MnPd2Ga (I4/mmm)

The starting structure is a guess, made by putting other elements into another crystal's structure, and relaxing or resizing it with learned potentials.

We optimised the atoms and lattice with plane-wave PBEsol in VASP, keeping the symmetry. For comparison we relaxed it with the machine-learned potential MACE-MPA-0.

Computing times, on virtual CPUs of a shared AMD EPYC server
Method | k-points | One run
PBEsol (VASP) | 12×12×12 | not given
v2-sregTM (VASP) | 12×12×12 | not given
r2SCAN (GPAW) | 12×12×12 | 15 min on 8 CPUs
MACE-MPA-0 | n/a | under 1 s on 1 CPU
PBEsol+DMFT (w2dynamics) | 16×16×16 | not given
One run is the wall time to compute the 4-atom cell from scratch, at fixed geometry with those k-points, plus any analysis of its bands, orbitals and charges, which differs between methods. DMFT's k-points and times are for primitive cells, which can have fewer atoms, and one run covers its bands and all the iterations of its loop.

The formation energy's elemental references include antiferromagnetic fcc Mn. The anisotropy is the energy with the spins across an axis, as a mean over such directions, less that with them along it. Here that axis is the crystal's main axis of symmetry. It is the spin-orbit part alone, with no dipolar or shape energy, for a perfectly ordered crystal at 0 K, from the magnetic force theorem on a finer k-mesh than the one listed (in the first method, 22×22×22). In tests on 17 metals, PBEsol gave the measured sign for 16, but came within a factor of two for only 10. Bulk MnPd2Ga was computed with parallel spins. At its relaxed geometry under PBEsol, the lower of two antiparallel starts ends about 95 meV per magnetic atom higher, and no other order was tried.

data_MnPd2Ga
_symmetry_space_group_name_H-M 'I4/mmm'
_symmetry_Int_Tables_number 139
_cell_length_a 3.954
_cell_length_b 3.954
_cell_length_c 7.193
_cell_angle_alpha 90
_cell_angle_beta 90
_cell_angle_gamma 90
loop_
_atom_site_label
_atom_site_fract_x
_atom_site_fract_y
_atom_site_fract_z
Mn1 0 0 0
Ga1 0 0 0.5
Pd1 0 0.5 0.25

Method | Formation energy (eV/atom) | Spin moment per atom (μB) | Volume per atom (Å³) | Magnetocrystalline anisotropy (positive for an easy axis), in meV/atom
PBEsol | −0.450 | 1.02 | 14.06 | −0.118
MACE-MPA-0 | −0.496 | n/a | 14.94 | n/a

It has no band gap in PBEsol, and the states at the Fermi level are mainly Pd d and Mn d. Dynamical mean-field theory (PBEsol+DMFT in w2dynamics; U = 6 eV and J = 0.76 eV on Mn d; U = 5.1 eV and J = 0.7 eV on Pd d) describes the paramagnet at 600 K. Such results depend on U and J. The paramagnet is a bad metal, in which d electrons of Mn scatter too strongly to form quasiparticles, so it has no mass enhancement. It has unscreened d moments of up to 3.8 μB.

A sample of this composition has been made, with a cell that fits Fm-3m (Ito et al., 2023).

At 0 K, PBEsol finds no imaginary vibration at the zone centre.